Relaxed structures: SnGeSiN4

One point defect at a time was put into SnGeSiN4: Ge vacancy; Si-on-Ge antisite. The perfect cell has 28 atoms. Its lattice was held, and the atoms relaxed.

A neutral Ge vacancy in SnGeSiN4 (P21/m), 28-atom cell, spin-polarized, relaxed in LDA (Quantum ESPRESSO):
27
Lattice="6.1963 0 0 0 4.0468 7.1326 -3.0981 -8.0817 -0.0002" pbc="T T T"
Sn -0.774 -2.501 1.206
Sn 2.323 -2.501 1.206
Si -0.775 -5.792 1.708
Si 2.324 -5.792 1.708
N -2.324 -6.543 2.156
N 0.775 -6.407 2.171
N -0.818 -4.183 2.358
N 2.367 -4.183 2.358
N -0.729 -1.106 2.653
N 2.278 -1.106 2.653
Ge 0.775 -0.12 2.946
Ge -0.779 -3.898 4.159
Ge 2.328 -3.898 4.159
N 3.873 -3.101 4.702
N 0.775 -3.037 4.651
N 3.873 0.178 4.729
N 0.775 0.168 4.756
N 2.321 2.519 4.958
N 5.424 2.519 4.958
Si 0.775 1.756 5.405
Si 3.873 1.776 5.367
Sn 3.873 -1.466 5.868
Sn 0.775 -1.449 5.951
N -0.797 -1.59 7.13
N 2.346 -1.59 7.13
N 0.775 1.512 7.091
N 3.873 1.585 7.083

A neutral Si-on-Ge antisite in SnGeSiN4 (P21/m), 28-atom cell, relaxed in LDA (Quantum ESPRESSO):
28
Lattice="6.1963 0 0 0 4.0468 7.1326 -3.0981 -8.0817 -0.0002" pbc="T T T"
N -0.782 -5.552 0.056
N 2.331 -5.552 0.056
Sn -0.789 -2.578 1.185
Sn 2.338 -2.578 1.185
Si -0.772 -5.765 1.76
Si 2.321 -5.765 1.76
N 0.775 -6.585 2.184
N -2.324 -6.532 2.186
N -0.767 -4.172 2.423
N 2.316 -4.172 2.423
N -0.845 -0.94 2.42
N 2.394 -0.94 2.42
Ge 0.775 -0.138 2.923
Si 3.873 -0.111 2.891
Ge -0.779 -3.899 4.228
Ge 2.328 -3.899 4.228
N 3.873 0.137 4.606
N 0.775 -3.029 4.696
N 3.873 -3.041 4.736
N 0.775 0.127 4.733
N 2.325 2.491 4.968
N 5.42 2.491 4.968
Si 3.873 1.698 5.35
Si 0.775 1.72 5.394
Sn 3.873 -1.389 5.942
Sn 0.775 -1.456 5.977
N 3.873 1.398 7.05
N 0.775 1.541 7.103
